Relaxed structures: TaWMo2P4

One point defect at a time was put into TaWMo2P4: Mo vacancy (site 1 of 2); Mo vacancy (site 2 of 2). The perfect cell has 24 atoms. Its lattice was held, and the atoms relaxed.

TaWMo2P4 (Amm2), relaxed in r2SCAN (VASP):
{"group": "Amm2", "cell": {"a": 3.247, "b": 6.434, "c": 11.316}, "sites": [["Mo", "2b", 0.5, 0, 0.2521], ["Mo", "2b", 0.5, 0, 0.7512], ["P", "4d", 0, 0.2481, 0.8316], ["P", "4e", 0.5, 0.2444, 0.0849], ["Ta", "2a", 0, 0, 0.4985], ["W", "2a", 0, 0, 0.9986]]}

A neutral Mo vacancy (site 1 of 2) in TaWMo2P4 (Amm2), 24-atom cell, relaxed in r2SCAN (VASP):
23
Lattice="-3.2472 -6.4335 0 3.2472 -3.2168 5.6581 -3.2472 3.2168 5.6581" pbc="T T T"
P -1.638 -4.861 0.958
Mo -1.598 -3.207 2.833
Mo -1.624 -6.434 2.871
Mo -1.613 0.013 2.857
P -3.289 -4.792 3.719
P -3.31 -1.644 3.737
P -0.013 -4.815 3.774
P 0.013 -1.618 3.774
Ta -0.013 -6.451 5.63
Ta -3.234 -6.416 5.63
W 0 -3.217 5.634
Ta -3.247 0 5.628
W -3.232 -3.21 5.663
W 3.232 -3.224 5.663
P -4.857 -4.789 6.616
P 1.602 -4.814 6.613
P -1.602 -1.62 6.613
P -1.615 -4.755 6.652
P 1.615 -1.679 6.652
Mo -1.634 -3.23 8.515
Mo -1.65 -0.009 8.491
P -3.206 -4.858 9.377
P 0.063 -1.573 9.395

A neutral Mo vacancy (site 1 of 2) in TaWMo2P4 (Amm2), 24-atom cell, relaxed in PBEsol (GPAW):
23
Lattice="-3.2217 -6.4302 0 3.2217 -3.2151 5.6099 -3.2217 3.2151 5.6099" pbc="T T T"
P -1.62 -4.859 0.953
Mo -1.611 -6.43 2.847
Mo -1.586 -3.209 2.81
Mo -1.604 0.004 2.832
P -3.275 -4.779 3.677
P -0.012 -4.814 3.741
P -3.297 -1.658 3.694
P 0.012 -1.616 3.741
Ta -0.013 -6.45 5.583
Ta -3.209 -6.41 5.583
W -3.202 -3.211 5.614
W 0 -3.215 5.592
W 3.202 -3.219 5.614
Ta -3.222 0 5.573
P -4.823 -4.786 6.563
P -1.599 -4.77 6.614
P 1.591 -4.815 6.559
P 1.599 -1.66 6.614
P -1.591 -1.616 6.559
Mo -1.617 -3.219 8.442
Mo -1.636 -0.006 8.419
P -3.168 -4.867 9.286
P 0.076 -1.557 9.304

A neutral Mo vacancy (site 2 of 2) in TaWMo2P4 (Amm2), 24-atom cell, relaxed in r2SCAN (VASP):
23
Lattice="-3.2472 -6.4335 0 3.2472 -3.2168 5.6581 -3.2472 3.2168 5.6581" pbc="T T T"
P -1.614 -4.86 1.022
Mo -1.635 -3.23 2.835
Mo -1.64 -0.012 2.832
P -3.219 -4.804 3.737
P -0.061 -4.811 3.744
P 0.061 -1.622 3.744
P -3.266 -1.618 3.764
W -6.475 -3.21 5.643
W -3.267 -3.224 5.643
W 0 -3.217 5.64
Ta -3.247 0 5.632
Ta 0.027 -6.432 5.656
Ta -0.027 -0.002 5.656
P -1.639 -4.79 6.602
P 1.645 -4.77 6.608
P -1.645 -1.664 6.608
P 1.639 -1.644 6.602
P -4.88 -4.79 6.68
Mo -1.624 -6.434 8.498
Mo -1.607 -3.205 8.49
Mo -1.612 0.013 8.493
P -3.275 -4.846 9.395
P 0.018 -1.599 9.422

A neutral Mo vacancy (site 2 of 2) in TaWMo2P4 (Amm2), 24-atom cell, relaxed in PBEsol (GPAW):
23
Lattice="-3.2217 -6.4302 0 3.2217 -3.2151 5.6099 -3.2217 3.2151 5.6099" pbc="T T T"
P -1.599 -4.871 1.029
Mo -1.617 -3.219 2.811
Mo -1.628 -0.008 2.81
P -3.181 -4.818 3.693
P -0.074 -4.83 3.7
P -3.239 -1.617 3.733
P 0.074 -1.601 3.7
Ta 0.03 -6.432 5.61
W -3.239 -3.225 5.591
W 0 -3.215 5.579
Ta -3.222 0 5.593
Ta -0.03 0.001 5.61
P -1.621 -4.791 6.55
P 1.621 -1.639 6.55
P -4.844 -4.774 6.639
P 1.63 -4.766 6.554
P -1.63 -1.664 6.554
Mo -1.611 -6.43 8.428
Mo -1.594 -3.207 8.42
Mo -1.605 0.004 8.421
P -3.263 -4.828 9.303
P 0.017 -1.598 9.343
W -3.204 -6.42 11.201
